Y4AsP3 (Pm-3m)

This crystal was derived from YAs (Fm-3m) by replacing 75% of the As by P in an ordered pattern.

PBEsol: plane-wave DFT (VASP), gave the structure
PET-OMAD-S: machine-learned potential, relaxed for itself
LDA: plane-wave DFT (Quantum ESPRESSO), relaxed for itself

Computing times, on virtual CPUs of a shared Intel Xeon server
Method | k-points | One run
PBEsol (VASP) | 7×7×7 | not given
LDA (Quantum ESPRESSO) | 7×7×7 | 3.5 min on 1 CPU
PET-OMAD-S | n/a | under 1 s on 1 CPU
One run is the wall time to compute the 8-atom cell from scratch, at fixed geometry with those k-points, plus any analysis of its bands, orbitals and charges, which differs between methods.

The formation energy's elemental references include orthorhombic P. The thermal expansion is from quasi-harmonic theory to first order, for the perfect crystal. Against 85 measured crystals, PBEsol's mean coefficient was typically 8% off in insulators and 12% in metals, mostly too low, and one time in ten a quarter off or more. The phonons were computed in supercells, with k-meshes of their own. The learned potential's expansion is only a rough guide: typically 10% off PBEsol's, and at times a third or more. The heat capacity is that of harmonic phonons and any free electrons at the static lattice, with the work of expansion. Against 97 measured crystals, PBEsol's heat capacity was typically 1.5% off, and one time in ten 5% or more.

The crystal is cubic (Pm-3m). Its primitive cell in fractional coordinates:
a, b, c = 5.64, 5.64, 5.64 Å; α, β, γ = 90°, 90°, 90°
P 0.5 0.5 0.5
P 0.5 0 0
P 0 0.5 0
As 0 0 0.5
Y 0 0 0
Y 0 0.5 0.5
Y 0.5 0 0.5
Y 0.5 0.5 0

Method | Formation energy (eV/atom) | Volume per atom (Å³) | Mean linear thermal expansion coefficient at 300 K (10⁻⁶/K) | Heat capacity at constant pressure at 300 K (J/(K·mol of atoms))
PBEsol | −1.650 | 22.43 | 9.20 | 23.3
PET-OMAD-S | −1.657 | 22.45 | 13.38 | 23.6
LDA | −1.688 | 21.88 | n/a | n/a

It has no band gap in PBEsol.

At 0 K, PBEsol finds no imaginary vibration at the zone centre. Its PBEsol energy of mixing from YAs and YP in the Fm-3m structure is +7 meV/atom.